Relaxed structures: RuO4

A uniaxial stress strained RuO4 along [001]. Positive strain is tensile. The atoms and the rest of the lattice relaxed, so that the only stress is the imposed one.

RuO4 (C2/c), -1.6% uniaxial strain along [001], relaxed in r2SCAN+D3(BJ) (VASP):
{"group": "C2/c", "cell": {"a": 9.152, "b": 4.321, "c": 8.139, "beta": 116.18}, "sites": [["O", "8f", 0.1185, 0.0195, 0.4285], ["O", "8f", 0.1191, 0.4716, 0.19], ["Ru", "4e", 0, 0.2457, 0.25]]}

RuO4 (C2/c), -1.6% uniaxial strain along [001], relaxed in rev-vdW-DF2 (VASP):
{"group": "C2/c", "cell": {"a": 9.276, "b": 4.405, "c": 8.273, "beta": 116.11}, "sites": [["O", "8f", 0.1176, 0.0213, 0.4267], ["O", "8f", 0.1182, 0.4678, 0.1903], ["Ru", "4e", 0, 0.2446, 0.25]]}

RuO4 (C2/c), -0.8% uniaxial strain along [001], relaxed in r2SCAN+D3(BJ) (VASP):
{"group": "C2/c", "cell": {"a": 9.148, "b": 4.313, "c": 8.205, "beta": 116.43}, "sites": [["O", "8f", 0.1186, 0.0186, 0.4278], ["O", "8f", 0.1194, 0.4714, 0.191], ["Ru", "4e", 0, 0.2451, 0.25]]}

RuO4 (C2/c), -0.8% uniaxial strain along [001], relaxed in rev-vdW-DF2 (VASP):
{"group": "C2/c", "cell": {"a": 9.271, "b": 4.399, "c": 8.341, "beta": 116.36}, "sites": [["O", "8f", 0.1177, 0.0204, 0.426], ["O", "8f", 0.1185, 0.4675, 0.1913], ["Ru", "4e", 0, 0.244, 0.25]]}

RuO4 (C2/c), +0.8% uniaxial strain along [001], relaxed in r2SCAN+D3(BJ) (VASP):
{"group": "C2/c", "cell": {"a": 9.137, "b": 4.302, "c": 8.338, "beta": 116.9}, "sites": [["O", "8f", 0.1189, 0.017, 0.4264], ["O", "8f", 0.1199, 0.4708, 0.193], ["Ru", "4e", 0, 0.244, 0.25]]}

RuO4 (C2/c), +0.8% uniaxial strain along [001], relaxed in rev-vdW-DF2 (VASP):
{"group": "C2/c", "cell": {"a": 9.263, "b": 4.388, "c": 8.475, "beta": 116.83}, "sites": [["O", "8f", 0.118, 0.0187, 0.4246], ["O", "8f", 0.1191, 0.4668, 0.1935], ["Ru", "4e", 0, 0.2429, 0.25]]}

RuO4 (C2/c), +1.6% uniaxial strain along [001], relaxed in r2SCAN+D3(BJ) (VASP):
{"group": "C2/c", "cell": {"a": 9.132, "b": 4.299, "c": 8.404, "beta": 117.14}, "sites": [["O", "8f", 0.1191, 0.0162, 0.4257], ["O", "8f", 0.1202, 0.4704, 0.194], ["Ru", "4e", 0, 0.2434, 0.25]]}

RuO4 (C2/c), +1.6% uniaxial strain along [001], relaxed in rev-vdW-DF2 (VASP):
{"group": "C2/c", "cell": {"a": 9.258, "b": 4.384, "c": 8.542, "beta": 117.06}, "sites": [["O", "8f", 0.1181, 0.0179, 0.4239], ["O", "8f", 0.1194, 0.4663, 0.1945], ["Ru", "4e", 0, 0.2422, 0.25]]}

RuO4 (C2/c), +1.6% uniaxial strain along [001], other dimensions held, relaxed in r2SCAN+D3(BJ) (VASP):
{"group": "C2/c", "cell": {"a": 9.173, "b": 4.307, "c": 8.404, "beta": 117.03}, "sites": [["O", "8f", 0.1185, 0.0172, 0.4255], ["O", "8f", 0.1196, 0.4704, 0.1938], ["Ru", "4e", 0, 0.2439, 0.25]]}

RuO4 (C2/c), +1.6% uniaxial strain along [001], other dimensions held, relaxed in rev-vdW-DF2 (VASP):
{"group": "C2/c", "cell": {"a": 9.297, "b": 4.393, "c": 8.542, "beta": 116.96}, "sites": [["O", "8f", 0.1176, 0.0187, 0.4236], ["O", "8f", 0.1188, 0.4662, 0.1942], ["Ru", "4e", 0, 0.2425, 0.25]]}
